Relaxed structures: YInN2

One point defect at a time was put into YInN2: N vacancy (next to 4 In and 2 Y); N vacancy (next to 2 In and 4 Y); In interstitial. The perfect cell has 32 atoms. Its lattice was held, and the atoms relaxed.

A neutral N vacancy (next to 4 In and 2 Y) in YInN2 (P4/mmm), 32-atom cell, relaxed in PBEsol (VASP):
{"group": "I4/mmm", "cell": {"a": 9.538, "c": 9.541}, "sites": [["In", "8i", 0, 0.2531, 0], ["In", "8j", 0, 0.2508, 0.5], ["N", "2b", 0, 0, 0.5], ["N", "4c", 0, 0.5, 0], ["N", "8h", 0.2451, 0.2451, 0.5], ["N", "16n", 0, 0.2486, 0.2465], ["Y", "4d", 0, 0.5, 0.25], ["Y", "4e", 0, 0, 0.2588], ["Y", "8f", 0.25, 0.25, 0.25]]}

A neutral N vacancy (next to 2 In and 4 Y) in YInN2 (P4/mmm), 32-atom cell, relaxed in PBEsol (VASP):
{"group": "I4/mmm", "cell": {"a": 9.538, "c": 9.541}, "sites": [["In", "4d", 0, 0.5, 0.25], ["In", "4e", 0, 0, 0.2427], ["In", "8f", 0.25, 0.25, 0.25], ["N", "2b", 0, 0, 0.5], ["N", "4c", 0, 0.5, 0], ["N", "8h", 0.2486, 0.2486, 0], ["N", "16n", 0, 0.2531, 0.2494], ["Y", "8i", 0, 0.2582, 0], ["Y", "8j", 0, 0.2475, 0.5]]}

A neutral In interstitial in YInN2 (P4/mmm), 32-atom cell, relaxed in PBEsol (VASP):
{"group": "Fmm2", "cell": {"a": 13.489, "b": 13.489, "c": 9.541}, "sites": [["In", "4a", 0, 0, 0.1805], ["In", "8c", 0, 0.1127, 0.6297], ["In", "8c", 0, 0.1765, 0.0969], ["In", "16e", 0.2494, 0.1266, 0.1307], ["N", "8c", 0, 0.1197, 0.386], ["N", "8c", 0, 0.1296, 0.8693], ["N", "8d", 0.1257, 0, 0.6383], ["N", "8d", 0.1522, 0, 0.1316], ["N", "16e", 0.1357, 0.244, 0.6222], ["N", "16e", 0.2471, 0.126, 0.8783], ["Y", "8d", 0.1241, 0, 0.8842], ["Y", "8d", 0.1366, 0, 0.4025], ["Y", "16e", 0.1287, 0.2451, 0.367]]}
